Bi2Sb4Se3Te6 (Cm)

The starting structure is that of Sb2SeTe2 (R-3m), with 1/3 of the Sb replaced by Bi in one ordered arrangement.

How was it computed?
Structure relaxed by r2SCAN+D3(BJ) in our DFT code. Also run on that structure: the hybrid HSE06+D3(BJ) (our DFT code). Relaxed separately: rVV10 (our DFT code).

Computing times, on virtual CPUs of a shared Intel Xeon server
Method | k-points | One run
r2SCAN+D3(BJ) (our DFT code) | 6×6×6 | 5.6 min on 16 CPUs
r2SCAN+D3(BJ) (VASP) | 6×6×6 | not given
rVV10 (our DFT code) | 6×6×6 | 3.5 min on 16 CPUs
TM (VASP) | 6×6×6 | not given
r2SCAN+D3(BJ)-ATM (our DFT code) | 6×6×6 | 3.6 min on 4 CPUs
HSE06+D3(BJ) (our DFT code) | 4×4×4 | 6.2 min on 8 CPUs
HSE12s (our DFT code) | 4×4×4 | 6.3 min on 8 CPUs
One run is the wall time to compute the 15-atom cell from scratch, at fixed geometry with those k-points, plus any analysis of its bands, orbitals and charges, which differs between methods. Semilocal runs correct the energies, forces and stresses of HSE06+D3(BJ) (our DFT code) and HSE12s (our DFT code) for a coarse k-mesh, and a single run's time leaves them out.

Spin-orbit coupling is left out of the properties listed below, though the crystal holds Bi, Sb and Te. The HSE06+D3(BJ) k-mesh is coarse, which can put its gap about 0.05 eV off.

What does the calculation predict?
Band gap (eV): r2SCAN+D3(BJ) gives 0.30, HSE06+D3(BJ) gives 0.44
Formation energy (eV/atom): r2SCAN+D3(BJ) gives −0.244, rVV10 gives −0.220
Volume per atom (Å³): r2SCAN+D3(BJ) gives 31.60, rVV10 gives 32.82
Harmonic-mean electron mass (m_e): r2SCAN+D3(BJ) gives 0.100, HSE06+D3(BJ) gives 0.100

In r2SCAN+D3(BJ) the gap is direct.

What is known of its stability?
At 0 K, the machine-learned potential PET-MAD-S 1.6+D3(BJ) finds no imaginary vibration in a supercell of 60 atoms.

Where are the atoms?
The crystal is monoclinic (Cm). Its primitive cell in fractional coordinates:
a, b, c = 4.23, 10.474, 11.203 Å; α, β, γ = 81.24°, 100.88°, 101.65°
Se 0.3349 0.5046 0.1652
Se 0.0014 0.5017 0.5011
Se 0.6688 0.5043 0.8332
Sb 0.857 0.6795 0.0344
Sb 0.5236 0.6764 0.3708
Sb 0.4759 0.3228 0.629
Sb 0.19 0.6771 0.7029
Te 0.6207 0.1463 0.0951
Te 0.043 0.8448 0.2412
Te 0.2923 0.1507 0.4338
Te 0.7087 0.8444 0.573
Te 0.9536 0.1531 0.754
Te 0.3759 0.8472 0.9047
Bi 0.8111 0.3242 0.2981
Bi 0.1431 0.3227 0.9635